Relaxed structures: TaGe2

In TaGe2, one Ge atom in 18 was replaced by Al or As. All runs used one cell of 27 atoms, in which the atoms and the lattice relaxed.

TaGe2 (P3212), relaxed in PBEsol (GPAW):
{"group": "P3_212", "cell": {"a": 4.943, "c": 6.743}, "sites": [["Ge", "3b", 0.1641, 0.3282, "5/6"], ["Ge", "3b", 0.3281, 0.1641, 0.5], ["Ta", "3b", 0.0001, 0.5001, 0.5]]}

Al substituting for Ge in TaGe2 (P3212), 1 in 18, relaxed in PBEsol (GPAW):
27
Lattice="2.4596 4.277 -6.7562 2.4596 -4.277 -6.7562 -4.9383 0 -6.7633" pbc="T T T"
Ge -0.016 -1.37 -16.896
Al -0.016 1.399 -16.896
Ge -1.2 0.71 -14.676
Ta -1.246 -2.147 -14.639
Ge 1.194 -0.692 -14.643
Ge -1.291 -3.567 -12.361
Ta 1.217 -2.134 -12.383
Ge -1.244 -0.707 -12.397
Ge 3.712 -0.692 -12.387
Ge 1.189 0.688 -12.381
Ta -1.245 2.13 -12.397
Ge -0.062 -1.432 -10.135
Ta 2.44 -0.02 -10.134
Ta -2.476 0.052 -10.14
Ge -0.009 1.403 -10.134
Ta 0.007 4.257 -10.14
Ge 1.258 -3.589 -7.892
Ge -3.707 -0.707 -7.884
Ge 1.202 -0.693 -7.9
Ge -1.215 0.7 -7.876
Ta 1.23 2.142 -7.89
Ta -1.218 -2.132 -7.836
Ta 1.206 -2.132 -5.681
Ge -1.214 -0.693 -5.617
Ge 1.202 0.7 -5.641
Ge 0.05 -1.432 -3.382
Ge -0.003 1.403 -3.383

As substituting for Ge in TaGe2 (P3212), 1 in 18, relaxed in PBEsol (GPAW):
27
Lattice="2.4814 4.2838 -6.7426 2.4814 -4.2838 -6.7426 -4.9395 0 -6.734" pbc="T T T"
As 0.019 1.384 -16.849
Ta -1.222 -2.133 -14.606
Ge 1.238 -0.705 -14.603
Ge -1.224 0.695 -14.569
Ge -1.219 -3.589 -12.387
Ta 1.253 -2.14 -12.361
Ge 3.74 -0.705 -12.361
Ge 1.237 0.713 -12.36
Ta -1.22 2.151 -12.35
Ge -1.194 -0.703 -12.347
Ta -0.003 -4.269 -10.108
Ge 0.037 -1.389 -10.111
Ta -2.462 -0.023 -10.107
Ta 2.5 0.014 -10.114
Ge 0.016 1.406 -10.11
Ge -2.462 2.843 -10.107
Ge 1.26 -3.571 -7.862
Ta -1.235 -2.143 -7.888
Ge -3.73 -0.703 -7.866
Ge 1.228 -0.706 -7.856
Ge -1.209 0.706 -7.867
Ta 1.244 2.144 -7.861
Ta 1.25 -2.143 -5.592
Ge -1.212 -0.706 -5.623
Ge 1.224 0.706 -5.612
Ge -0.021 -1.389 -3.368
Ge 0 1.406 -3.37
